Relaxed structures: Ba2GeTe2F2

In Ba2GeTe2F2, one Te atom in 8 was replaced by S, As or Sb. All runs used one cell of 28 atoms, in which the atoms and the lattice relaxed.

Ba2GeTe2F2 (P-4m2), relaxed in r2SCAN:
{"group": "P-4m2", "cell": {"a": 4.5, "c": 10.149}, "sites": [["Ba", "2g", 0, 0.5, 0.3588], ["F", "1c", 0.5, 0.5, 0.5], ["F", "1d", 0, 0, 0.5], ["Ge", "1a", 0, 0, 0], ["Te", "2g", 0, 0.5, 0.8167]]}

Ba2GeTe2F2 (P-4m2), relaxed in PBEsol:
{"group": "P-4m2", "cell": {"a": 4.43, "c": 10.083}, "sites": [["Ba", "2g", 0, 0.5, 0.3581], ["F", "1c", 0.5, 0.5, 0.5], ["F", "1d", 0, 0, 0.5], ["Ge", "1a", 0, 0, 0], ["Te", "2g", 0, 0.5, 0.8162]]}

Ba2GeTe2F2 (P-4m2), relaxed in r2SCANh:
{"group": "P-4m2", "cell": {"a": 4.491, "c": 10.167}, "sites": [["Ba", "2g", 0, 0.5, 0.359], ["F", "1c", 0.5, 0.5, 0.5], ["F", "1d", 0, 0, 0.5], ["Ge", "1a", 0, 0, 0], ["Te", "2g", 0, 0.5, 0.8169]]}

S substituting for Te in Ba2GeTe2F2 (P-4m2), 1 in 8, relaxed in r2SCAN:
28
Lattice="0 8.898 0 -8.9246 0 0 4.4623 4.449 10.0764" pbc="T T T"
Ge 0 0.068 0.008
Ge 0 4.381 0.008
Te -6.611 4.461 1.798
Te -2.314 4.461 1.798
Te -6.611 8.886 1.798
Te -2.314 8.886 1.798
Ba 0 6.674 3.53
Ba -4.462 2.225 3.58
Ba 0 2.225 3.631
Ba -4.462 6.674 3.8
F -6.67 2.225 4.993
F -2.254 2.225 4.993
F 0 4.499 4.966
F 0 8.848 4.966
F -4.462 4.399 5.13
F -2.148 6.674 5.104
F 2.148 6.674 5.104
F -4.462 8.948 5.13
Ba -2.147 4.382 6.536
Ba 2.147 4.382 6.536
Ba -2.147 8.965 6.536
Ba 2.147 8.965 6.536
S 0 11.123 7.647
Te -4.462 6.674 8.142
Te -4.462 11.123 8.366
Te 0 6.674 8.61
Ge 0 9.164 10.013
Ge 0 13.082 10.013

S substituting for Te in Ba2GeTe2F2 (P-4m2), 1 in 8, relaxed in PBEsol:
28
Lattice="0 8.7588 0 -8.8121 0 0 4.4061 4.3794 9.9612" pbc="T T T"
Ge 0 0.057 0.016
Ge 0 4.323 0.016
Te -6.542 4.406 1.783
Te -2.27 4.406 1.783
Te -6.542 8.732 1.783
Te -2.27 8.732 1.783
Ba -4.406 2.19 3.528
Ba 0 2.19 3.52
Ba 0 6.569 3.51
Ba -4.406 6.569 3.711
F 0 4.389 4.946
F 0 8.749 4.946
F -6.619 2.19 4.955
F -2.193 2.19 4.955
F -2.139 6.569 5.043
F 2.139 6.569 5.043
F -4.406 4.332 5.061
F -4.406 8.806 5.061
Ba -2.138 4.328 6.463
Ba 2.138 4.328 6.463
Ba -2.138 8.81 6.463
Ba 2.138 8.81 6.463
S 0 10.949 7.813
Te -4.406 6.569 8.044
Te -4.406 10.949 8.229
Te 0 6.569 8.409
Ge 0 9.055 9.834
Ge 0 12.842 9.834

S substituting for Te in Ba2GeTe2F2 (P-4m2), 1 in 8, relaxed in r2SCANh:
28
Lattice="0 8.8861 0 -8.9009 0 0 4.4505 4.443 10.1111" pbc="T T T"
Ge 0 0.076 0.005
Ge 0 4.367 0.005
Te -6.588 4.449 1.805
Te -2.313 4.449 1.805
Te -6.588 8.88 1.805
Te -2.313 8.88 1.805
Ba 0 6.665 3.532
Ba -4.45 2.222 3.591
Ba 0 2.222 3.689
Ba -4.45 6.665 3.825
F -6.631 2.222 5.003
F -2.27 2.222 5.003
F 0 4.514 4.967
F 0 8.815 4.967
F -4.45 4.394 5.147
F -2.139 6.665 5.118
F 2.139 6.665 5.118
F -4.45 8.935 5.147
Ba -2.139 4.374 6.552
Ba 2.139 4.374 6.552
Ba -2.139 8.955 6.552
Ba 2.139 8.955 6.552
S 0 11.108 7.561
Te -4.45 6.665 8.169
Te -4.45 11.108 8.419
Te 0 6.665 8.692
Ge 0 9.143 10.084
Ge 0 13.072 10.084

As substituting for Te in Ba2GeTe2F2 (P-4m2), 1 in 8, relaxed in r2SCAN:
28
Lattice="0 8.9096 0 -9.0087 0 0 4.5043 4.4548 10.0041" pbc="T T T"
Te -6.721 4.507 1.777
Te -2.288 4.507 1.777
Te -6.721 8.858 1.777
Te -2.288 8.858 1.777
Ba -4.504 2.227 3.535
Ba 0 2.227 3.501
Ba 0 6.682 3.606
Ba -4.504 6.682 3.658
F -2.221 2.227 4.979
F 2.221 2.227 4.979
F -4.504 4.417 5.033
F 0 4.408 5.003
F -2.23 6.682 5.034
F 2.23 6.682 5.034
F -4.504 8.947 5.033
F 0 8.956 5.003
Ba -2.228 4.423 6.465
Ba 2.228 4.423 6.465
Ba -2.228 8.941 6.465
Ba 2.228 8.941 6.465
Te -4.504 6.682 8.111
Te 0 6.682 8.176
Te -4.504 11.137 8.189
As 0 11.137 8.418
Ge 0 9.113 9.901
Ge 0 13.161 9.901
Ge 4.504 4.462 10.003
Ge 4.504 8.902 10.003

As substituting for Te in Ba2GeTe2F2 (P-4m2), 1 in 8, relaxed in PBEsol:
28
Lattice="0 8.7501 0 -8.8732 0 0 4.4366 4.3751 9.955" pbc="T T T"
Ge 0 0.015 0.004
Ge 0 4.36 0.004
Te -6.624 4.422 1.776
Te -2.25 4.422 1.776
Te -6.624 8.703 1.776
Te -2.25 8.703 1.776
Ba -4.437 2.188 3.51
Ba 0 2.188 3.489
Ba -4.437 6.563 3.638
Ba 0 6.563 3.562
F -2.194 2.188 4.951
F 2.194 2.188 4.951
F -4.437 4.337 5.011
F 0 4.343 4.986
F -2.189 6.563 5.013
F 2.189 6.563 5.013
F -4.437 8.788 5.011
F 0 8.782 4.986
Ba -2.195 4.343 6.438
Ba 2.195 4.343 6.438
Ba -2.195 8.782 6.438
Ba 2.195 8.782 6.438
Te -4.437 6.563 8.058
Te 0 6.563 8.218
Te -4.437 10.938 8.15
As 0 10.938 8.268
Ge 0 8.963 9.846
Ge 0 12.913 9.846

Sb substituting for Te in Ba2GeTe2F2 (P-4m2), 1 in 8, relaxed in r2SCAN:
28
Lattice="0 8.9336 0 -9.0373 0 0 4.5187 4.4668 10.0824" pbc="T T T"
Te -6.772 4.495 1.82
Te -2.265 4.495 1.82
Te -6.772 8.905 1.82
Te -2.265 8.905 1.82
Ba -4.519 2.233 3.562
Ba 0 2.233 3.571
Ba -4.519 6.7 3.627
Ba 0 6.7 3.633
F -6.787 2.233 5.016
F -2.25 2.233 5.016
F -4.519 4.447 5.036
F 0 4.441 5.047
F -2.251 6.7 5.049
F 2.251 6.7 5.049
F -4.519 8.954 5.036
F 0 8.96 5.047
Ba -2.262 4.447 6.475
Ba 2.262 4.447 6.475
Ba -2.262 8.953 6.475
Ba 2.262 8.953 6.475
Te -4.519 6.7 8.2
Te 0 6.7 8.222
Te -4.519 11.167 8.231
Sb 0 11.167 8.494
Ge -4.519 8.941 10.074
Ge 0 8.956 10.078
Ge -4.519 13.393 10.074
Ge 0 13.378 10.078

Sb substituting for Te in Ba2GeTe2F2 (P-4m2), 1 in 8, relaxed in PBEsol:
28
Lattice="0 8.8045 0 -8.896 0 0 4.448 4.4022 10.0098" pbc="T T T"
Te -6.675 4.426 1.811
Te -2.221 4.426 1.811
Te -6.675 8.78 1.811
Te -2.221 8.78 1.811
Ba -4.448 2.201 3.532
Ba 0 2.201 3.549
Ba -4.448 6.603 3.596
Ba 0 6.603 3.596
F -6.677 2.201 4.98
F -2.219 2.201 4.98
F -4.448 4.384 4.995
F 0 4.384 5.018
F -2.215 6.603 5.012
F 2.215 6.603 5.012
F -4.448 8.823 4.995
F 0 8.823 5.018
Ba -2.228 4.385 6.436
Ba 2.228 4.385 6.436
Ba -2.228 8.822 6.436
Ba 2.228 8.822 6.436
Te -4.448 6.603 8.131
Te 0 6.603 8.209
Te -4.448 11.006 8.159
Sb 0 11.006 8.379
Ge -4.448 4.397 9.997
Ge -4.448 8.81 9.997
Ge 0 8.836 10.008
Ge 0 13.175 10.008
